Relaxed structures: GaAl4N5

Films of GaAl4N5 with (110) faces were cut to different thicknesses. Each has the bulk's composition, and bare surfaces. Indices refer to the conventional cell of the ordered crystal (I4/m). On the cubic axes of the simpler crystal in which Al and Ga aren't told apart, (110) is of the type {210}. The in-plane lattice was held at the bulk's, and all atoms relaxed.

The (110) surface of GaAl4N5 (I4/m), 4.6 Å film, relaxed in HSE06:
10
Lattice="4.067 0 0 -2.0335 4.5511 0 0 0 16.7374" pbc="T T F"
N 0 1.048 6.501
Al 2.034 1.082 6.645
Al 0 2.654 7.513
N 2.034 2.721 7.461
Ga 0 0 8.369
N 2.034 0 8.369
Al 2.034 1.897 9.224
N 0 1.83 9.276
Al 0 3.469 10.093
N 2.034 3.504 10.237

The (110) surface of GaAl4N5 (I4/m), 4.6 Å film, relaxed in PBEsol:
10
Lattice="4.0803 0 0 -2.0402 4.5669 0 0 0 16.7374" pbc="T T F"
N 0 1.039 6.504
Al 2.04 1.07 6.637
Al 0 2.668 7.506
N 2.04 2.725 7.454
Ga 0 0 8.369
N 2.04 0 8.369
Al 2.04 1.899 9.232
N 0 1.842 9.284
Al 0 3.497 10.1
N 2.04 3.527 10.233

The (110) surface of GaAl4N5 (I4/m), 4.6 Å film, relaxed in r2SCAN:
10
Lattice="4.0752 0 0 -2.0376 4.5611 0 0 0 16.7374" pbc="T T F"
N 0 1.051 6.501
Al 2.038 1.085 6.637
Al 0 2.665 7.509
N 2.038 2.724 7.464
Ga 0 0 8.369
N 2.038 0 8.369
Al 2.038 1.896 9.229
N 0 1.837 9.273
Al 0 3.476 10.1
N 2.038 3.51 10.236

The (110) surface of GaAl4N5 (I4/m), 4.6 Å film, relaxed in r2SCAN+D4:
10
Lattice="4.0633 0 0 -2.0316 4.5475 0 0 0 16.7374" pbc="T T F"
N 0 1.049 6.498
Al 2.032 1.082 6.634
Al 0 2.66 7.509
N 2.032 2.718 7.465
Ga 0 0 8.369
N 2.032 0 8.369
Al 2.032 1.888 9.228
N 0 1.829 9.272
Al 0 3.465 10.103
N 2.032 3.498 10.24

The (110) surface of GaAl4N5 (I4/m), 9.1 Å film, relaxed in HSE06:
20
Lattice="4.067 0 0 -2.0335 4.5511 0 0 0 21.3048" pbc="T T F"
N 0 2.108 6.129
Al 2.034 2.062 6.323
Ga 0 0.742 7.551
Al 0 3.415 7.556
N 2.034 3.407 7.586
N 2.034 0.726 7.653
N 0 2.233 9.178
Al 2.034 2.201 9.191
Al 0 3.622 10.627
N 2.034 3.619 10.598
Al 0 0.929 10.678
N 2.034 0.932 10.707
N 0 2.318 12.126
Al 2.034 2.35 12.114
Al 0 1.136 13.749
N 2.034 1.144 13.719
N 2.034 3.825 13.652
Ga 0 3.809 13.754
Al 2.034 2.489 14.982
N 0 2.443 15.176

The (110) surface of GaAl4N5 (I4/m), 9.1 Å film, relaxed in PBEsol:
20
Lattice="4.0803 0 0 -2.0402 4.5669 0 0 0 21.3048" pbc="T T F"
N 0 2.083 6.121
Al 2.04 2.036 6.304
Al 0 3.404 7.548
Ga 0 0.721 7.556
N 2.04 3.396 7.57
N 2.04 0.708 7.666
N 0 2.23 9.177
Al 2.04 2.195 9.187
Al 0 3.637 10.62
N 2.04 3.63 10.583
Al 0 0.93 10.685
N 2.04 0.937 10.721
N 0 2.337 12.128
Al 2.04 2.372 12.118
N 2.04 3.858 13.638
N 2.04 1.171 13.734
Ga 0 3.846 13.748
Al 0 1.163 13.757
Al 2.04 2.531 15
N 0 2.484 15.184

The (110) surface of GaAl4N5 (I4/m), 9.1 Å film, relaxed in r2SCAN:
20
Lattice="4.0752 0 0 -2.0376 4.5611 0 0 0 21.3048" pbc="T T F"
N 0 2.104 6.126
Al 2.038 2.056 6.314
Ga 0 0.731 7.542
Al 0 3.415 7.552
N 2.038 3.405 7.579
N 2.038 0.72 7.65
N 0 2.239 9.178
Al 2.038 2.204 9.191
Al 0 3.632 10.629
N 2.038 3.627 10.598
Al 0 0.93 10.675
N 2.038 0.934 10.707
N 0 2.322 12.126
Al 2.038 2.357 12.114
N 2.038 1.156 13.726
N 2.038 3.841 13.654
Al 0 1.146 13.753
Ga 0 3.83 13.763
Al 2.038 2.505 14.991
N 0 2.457 15.179

The (110) surface of GaAl4N5 (I4/m), 9.1 Å film, relaxed in r2SCAN+D4:
20
Lattice="4.0633 0 0 -2.0316 4.5475 0 0 0 21.3048" pbc="T T F"
N 0 2.09 6.134
Al 2.032 2.042 6.322
Ga 0 0.727 7.562
Al 0 3.401 7.559
N 2.032 3.39 7.586
N 2.032 0.714 7.668
N 0 2.227 9.183
Al 2.032 2.194 9.195
Al 0 3.621 10.624
N 2.032 3.617 10.592
Al 0 0.926 10.68
N 2.032 0.931 10.713
N 0 2.321 12.122
Al 2.032 2.354 12.11
N 2.032 3.833 13.637
Al 0 1.146 13.746
N 2.032 1.157 13.718
Ga 0 3.821 13.743
Al 2.032 2.505 14.983
N 0 2.458 15.17

The (110) surface of GaAl4N5 (I4/m), 13.7 Å film, relaxed in HSE06:
30
Lattice="4.067 0 0 -2.0335 4.5511 0 0 0 25.8723" pbc="T T F"
N 0 1.163 6.459
Al 2.034 1.162 6.632
Al 0 2.698 7.594
N 2.034 2.726 7.564
Ga 0 0.024 8.149
N 0 4.546 8.21
N 0 1.868 9.343
Al 2.034 1.887 9.341
Al 0 3.648 10.237
N 2.034 3.646 10.253
N 2.034 0.908 11.049
Al 0 0.893 11.078
N 0 2.692 12.03
Al 2.034 2.734 12.037
N 0 0 12.936
Ga 2.034 0 12.936
Al 0 1.817 13.835
N 2.034 1.859 13.843
N 0 3.643 14.823
Al 2.034 3.658 14.795
N 0 0.905 15.619
Al 2.034 0.903 15.636
Al 0 2.664 16.531
N 2.034 2.683 16.529
N 2.034 0.005 17.662
Ga 2.034 4.528 17.723
N 0 1.825 18.309
Al 2.034 1.853 18.278
Al 0 3.389 19.241
N 2.034 3.388 19.413

The (110) surface of GaAl4N5 (I4/m), 13.7 Å film, relaxed in PBEsol:
30
Lattice="4.0803 0 0 -2.0402 4.5669 0 0 0 25.8723" pbc="T T F"
N 0 1.158 6.444
Al 2.04 1.155 6.607
N 2.04 2.735 7.542
Al 0 2.709 7.573
Ga 0 0.022 8.144
N 0 4.563 8.208
N 0 1.875 9.333
Al 2.04 1.889 9.326
Al 0 3.663 10.224
N 2.04 3.659 10.242
N 2.04 0.913 11.045
Al 0 0.896 11.073
N 0 2.702 12.026
Al 2.04 2.742 12.034
N 0 0 12.936
Ga 2.04 0 12.936
Al 0 1.825 13.839
N 2.04 1.865 13.846
N 0 3.654 14.828
Al 2.04 3.671 14.799
N 0 0.907 15.631
Al 2.04 0.904 15.648
Al 0 2.678 16.546
N 2.04 2.691 16.539
N 2.04 0.004 17.664
Ga 2.04 4.545 17.728
N 0 1.832 18.331
Al 2.04 1.857 18.299
Al 0 3.412 19.266
N 2.04 3.409 19.428

The (110) surface of GaAl4N5 (I4/m), 13.7 Å film, relaxed in r2SCAN:
30
Lattice="4.0752 0 0 -2.0376 4.5611 0 0 0 25.8723" pbc="T T F"
N 0 1.167 6.449
Al 2.038 1.165 6.616
Al 0 2.708 7.583
N 2.038 2.731 7.555
Ga 0 0.022 8.135
N 0 4.558 8.2
N 0 1.876 9.336
Al 2.038 1.893 9.335
Al 0 3.656 10.234
N 2.038 3.653 10.251
N 2.038 0.91 11.044
Al 0 0.893 11.071
N 0 2.698 12.028
Al 2.038 2.741 12.037
N 0 0 12.936
Ga 2.038 0 12.936
Al 0 1.821 13.835
N 2.038 1.863 13.844
N 0 3.651 14.829
Al 2.038 3.668 14.801
N 0 0.908 15.621
Al 2.038 0.905 15.639
Al 0 2.668 16.537
N 2.038 2.685 16.536
N 2.038 0.003 17.672
Ga 2.038 4.539 17.738
N 0 1.83 18.317
Al 2.038 1.853 18.289
Al 0 3.396 19.256
N 2.038 3.394 19.423

The (110) surface of GaAl4N5 (I4/m), 13.7 Å film, relaxed in r2SCAN+D4:
30
Lattice="4.0633 0 0 -2.0316 4.5475 0 0 0 25.8723" pbc="T T F"
N 0 1.159 6.465
Al 2.032 1.158 6.63
Al 0 2.7 7.595
N 2.032 2.724 7.567
Ga 0 0.023 8.16
N 0 4.545 8.222
N 0 1.869 9.346
Al 2.032 1.884 9.344
Al 0 3.646 10.24
N 2.032 3.643 10.257
Al 0 0.892 11.08
N 2.032 0.908 11.052
N 0 2.69 12.03
Al 2.032 2.731 12.039
N 0 0 12.936
Ga 2.032 0 12.936
Al 0 1.816 13.834
N 2.032 1.858 13.842
N 0 3.64 14.821
Al 2.032 3.656 14.793
N 0 0.905 15.615
Al 2.032 0.902 15.633
Al 0 2.663 16.528
N 2.032 2.679 16.526
N 2.032 0.002 17.65
Ga 2.032 4.524 17.713
N 0 1.823 18.305
Al 2.032 1.847 18.277
Al 0 3.389 19.242
N 2.032 3.388 19.407

The (110) surface of GaAl4N5 (I4/m), 18.3 Å film, relaxed in HSE06:
40
Lattice="4.067 0 0 -2.0335 4.5511 0 0 0 30.4397" pbc="T T F"
N 0 1.166 6.466
Al 2.034 1.165 6.639
Al 0 2.701 7.602
N 2.034 2.729 7.572
Ga 0 0.026 8.156
N 0 4.548 8.218
N 0 1.868 9.349
Al 2.034 1.887 9.348
Al 0 3.648 10.246
N 2.034 3.647 10.263
Al 0 0.894 11.087
N 2.034 0.909 11.059
N 0 2.69 12.032
Al 2.034 2.732 12.041
N 0 0.004 12.948
Ga 2.034 0 12.949
Al 0 1.829 13.848
N 2.034 1.86 13.859
N 0 3.632 14.806
Al 2.034 3.645 14.775
N 0 0.919 15.633
Al 2.034 0.906 15.665
Al 0 2.722 16.591
N 2.034 2.692 16.581
Ga 0 0 17.491
N 0 4.548 17.491
Al 2.034 1.819 18.399
N 0 1.861 18.407
N 2.034 3.642 19.381
Al 0 3.657 19.353
Al 0 0.903 20.194
N 2.034 0.904 20.177
N 0 2.683 21.09
Al 2.034 2.664 21.091
N 0 0.003 22.222
Ga 0 4.525 22.283
Al 0 1.85 22.838
N 2.034 1.822 22.868
Al 2.034 3.386 23.801
N 0 3.385 23.974

The (110) surface of GaAl4N5 (I4/m), 18.3 Å film, relaxed in PBEsol:
40
Lattice="4.0803 0 0 -2.0402 4.5669 0 0 0 30.4397" pbc="T T F"
N 0 1.159 6.443
Al 2.04 1.156 6.606
N 2.04 2.737 7.541
Al 0 2.711 7.573
Ga 0 0.024 8.143
N 0 4.564 8.208
N 0 1.875 9.331
Al 2.04 1.889 9.326
Al 0 3.663 10.225
N 2.04 3.66 10.242
N 2.04 0.913 11.047
Al 0 0.897 11.074
N 0 2.7 12.02
Al 2.04 2.741 12.03
N 0 0.004 12.94
Ga 0 4.566 12.94
Al 0 1.836 13.842
N 2.04 1.866 13.855
N 0 3.644 14.805
Al 2.04 3.659 14.774
N 0 0.923 15.635
Al 2.04 0.908 15.666
Al 0 2.73 16.597
N 2.04 2.701 16.585
Ga 0 0.001 17.499
N 0 4.563 17.5
Al 2.04 1.826 18.41
N 0 1.867 18.419
Al 0 3.67 19.366
N 2.04 3.653 19.393
Al 0 0.904 20.215
N 2.04 0.907 20.197
N 0 2.692 21.109
Al 2.04 2.678 21.114
N 0 0.003 22.231
Ga 0 4.543 22.296
N 2.04 1.83 22.898
Al 0 1.856 22.867
Al 2.04 3.411 23.834
N 0 3.407 23.996

The (110) surface of GaAl4N5 (I4/m), 18.3 Å film, relaxed in r2SCAN:
40
Lattice="4.0752 0 0 -2.0376 4.5611 0 0 0 30.4397" pbc="T T F"
N 0 1.171 6.452
Al 2.038 1.169 6.619
Al 0 2.71 7.587
N 2.038 2.734 7.559
Ga 0 0.026 8.137
N 0 4.56 8.204
N 0 1.876 9.338
Al 2.038 1.894 9.337
Al 0 3.656 10.239
N 2.038 3.654 10.256
N 2.038 0.91 11.05
Al 0 0.895 11.076
N 0 2.695 12.027
Al 2.038 2.738 12.036
N 0 0.004 12.944
Ga 2.038 0 12.945
Al 0 1.833 13.845
N 2.038 1.864 13.857
N 0 3.64 14.806
Al 2.038 3.653 14.774
N 0 0.921 15.634
Al 2.038 0.908 15.666
Al 0 2.728 16.595
N 2.038 2.697 16.583
Ga 0 0 17.495
N 0 4.558 17.495
Al 2.038 1.823 18.404
N 0 1.866 18.413
Al 0 3.666 19.364
N 2.038 3.651 19.39
Al 0 0.905 20.201
N 2.038 0.907 20.184
N 0 2.685 21.102
Al 2.038 2.668 21.102
N 0 0.001 22.236
Ga 0 4.536 22.303
N 2.038 1.827 22.881
Al 0 1.851 22.853
Al 2.038 3.393 23.821
N 0 3.39 23.988

The (110) surface of GaAl4N5 (I4/m), 18.3 Å film, relaxed in r2SCAN+D4:
40
Lattice="4.0633 0 0 -2.0316 4.5475 0 0 0 30.4397" pbc="T T F"
N 0 1.161 6.475
Al 2.032 1.161 6.64
Al 0 2.702 7.606
N 2.032 2.726 7.578
Ga 0 0.025 8.17
N 2.032 0 8.233
N 0 1.868 9.355
Al 2.032 1.884 9.354
Al 0 3.645 10.252
N 2.032 3.644 10.269
Al 0 0.893 11.091
N 2.032 0.908 11.064
N 0 2.687 12.036
Al 2.032 2.729 12.045
N 0 0.003 12.951
Ga 2.032 0 12.951
Al 0 1.827 13.85
N 2.032 1.858 13.861
N 0 3.629 14.807
Al 2.032 3.642 14.775
N 0 0.919 15.633
Al 2.032 0.905 15.664
Al 0 2.72 16.59
N 2.032 2.689 16.579
Ga 0 0 17.488
N 0 4.544 17.489
Al 2.032 1.818 18.395
N 0 1.861 18.404
Al 0 3.654 19.348
N 2.032 3.639 19.375
Al 0 0.902 20.188
N 2.032 0.904 20.171
N 0 2.679 21.085
Al 2.032 2.664 21.086
N 0 0 22.207
Ga 0 4.522 22.27
Al 0 1.845 22.834
N 2.032 1.821 22.862
Al 2.032 3.387 23.8
N 0 3.386 23.965
